Relaxed structures: In3GaN3Sb

A uniaxial stress strained In3GaN3Sb along [0001]. Positive strain is tensile. Indices refer to the conventional cell of the ordered crystal (P3m1). The atoms and the rest of the lattice relaxed, so that the only stress is the imposed one.

In3GaN3Sb (P3m1), +0.5% uniaxial strain along [0001], relaxed in r2SCAN+rVV10 (VASP):
{"group": "P3m1", "cell": {"a": 3.361, "c": 15.089}, "sites": [["Ga", "1a", 0, 0, 0.3], ["In", "1a", 0, 0, 0.6805], ["In", "1c", "2/3", "1/3", 0.1149], ["In", "1c", "2/3", "1/3", 0.4815], ["N", "1a", 0, 0, 0.4274], ["N", "1c", "2/3", "1/3", 0.2615], ["N", "1c", "2/3", "1/3", 0.6234], ["Sb", "1a", 0, 0, 0.8707]]}

In3GaN3Sb (P3m1), +0.5% uniaxial strain along [0001], relaxed in rev-vdW-DF2 (VASP):
{"group": "P3m1", "cell": {"a": 3.389, "c": 15.012}, "sites": [["Ga", "1a", 0, 0, 0.2982], ["In", "1a", 0, 0, 0.6827], ["In", "1c", "2/3", "1/3", 0.1103], ["In", "1c", "2/3", "1/3", 0.4817], ["N", "1a", 0, 0, 0.4272], ["N", "1c", "2/3", "1/3", 0.2594], ["N", "1c", "2/3", "1/3", 0.6252], ["Sb", "1a", 0, 0, 0.8753]]}

In3GaN3Sb (P3m1), +1% uniaxial strain along [0001], relaxed in r2SCAN+rVV10 (VASP):
{"group": "P3m1", "cell": {"a": 3.36, "c": 15.164}, "sites": [["Ga", "1a", 0, 0, 0.3006], ["In", "1a", 0, 0, 0.6798], ["In", "1c", "2/3", "1/3", 0.1163], ["In", "1c", "2/3", "1/3", 0.4815], ["N", "1a", 0, 0, 0.4275], ["N", "1c", "2/3", "1/3", 0.2622], ["N", "1c", "2/3", "1/3", 0.6228], ["Sb", "1a", 0, 0, 0.8692]]}

In3GaN3Sb (P3m1), +1% uniaxial strain along [0001], relaxed in rev-vdW-DF2 (VASP):
{"group": "P3m1", "cell": {"a": 3.387, "c": 15.087}, "sites": [["Ga", "1a", 0, 0, 0.2989], ["In", "1a", 0, 0, 0.682], ["In", "1c", "2/3", "1/3", 0.1118], ["In", "1c", "2/3", "1/3", 0.4817], ["N", "1a", 0, 0, 0.4273], ["N", "1c", "2/3", "1/3", 0.2602], ["N", "1c", "2/3", "1/3", 0.6245], ["Sb", "1a", 0, 0, 0.8737]]}

In3GaN3Sb (P3m1), +1.5% uniaxial strain along [0001], relaxed in r2SCAN+rVV10 (VASP):
{"group": "P3m1", "cell": {"a": 3.359, "c": 15.239}, "sites": [["Ga", "1a", 0, 0, 0.3014], ["In", "1a", 0, 0, 0.6789], ["In", "1c", "2/3", "1/3", 0.1178], ["In", "1c", "2/3", "1/3", 0.4815], ["N", "1a", 0, 0, 0.4277], ["N", "1c", "2/3", "1/3", 0.263], ["N", "1c", "2/3", "1/3", 0.6221], ["Sb", "1a", 0, 0, 0.8676]]}

In3GaN3Sb (P3m1), +1.5% uniaxial strain along [0001], relaxed in rev-vdW-DF2 (VASP):
{"group": "P3m1", "cell": {"a": 3.386, "c": 15.162}, "sites": [["Ga", "1a", 0, 0, 0.2996], ["In", "1a", 0, 0, 0.6811], ["In", "1c", "2/3", "1/3", 0.1133], ["In", "1c", "2/3", "1/3", 0.4817], ["N", "1a", 0, 0, 0.4274], ["N", "1c", "2/3", "1/3", 0.261], ["N", "1c", "2/3", "1/3", 0.6238], ["Sb", "1a", 0, 0, 0.872]]}

In3GaN3Sb (P3m1), +1.5% uniaxial strain along [0001], other dimensions held, relaxed in r2SCAN+rVV10 (VASP):
{"group": "P3m1", "cell": {"a": 3.362, "c": 15.239}, "sites": [["Ga", "1a", 0, 0, 0.3015], ["In", "1a", 0, 0, 0.6788], ["In", "1c", "2/3", "1/3", 0.1179], ["In", "1c", "2/3", "1/3", 0.4815], ["N", "1a", 0, 0, 0.4278], ["N", "1c", "2/3", "1/3", 0.2632], ["N", "1c", "2/3", "1/3", 0.6221], ["Sb", "1a", 0, 0, 0.8674]]}

In3GaN3Sb (P3m1), +1.5% uniaxial strain along [0001], other dimensions held, relaxed in rev-vdW-DF2 (VASP):
{"group": "P3m1", "cell": {"a": 3.39, "c": 15.162}, "sites": [["Ga", "1a", 0, 0, 0.2997], ["In", "1a", 0, 0, 0.6809], ["In", "1c", "2/3", "1/3", 0.1134], ["In", "1c", "2/3", "1/3", 0.4816], ["N", "1a", 0, 0, 0.4275], ["N", "1c", "2/3", "1/3", 0.2612], ["N", "1c", "2/3", "1/3", 0.6238], ["Sb", "1a", 0, 0, 0.8719]]}
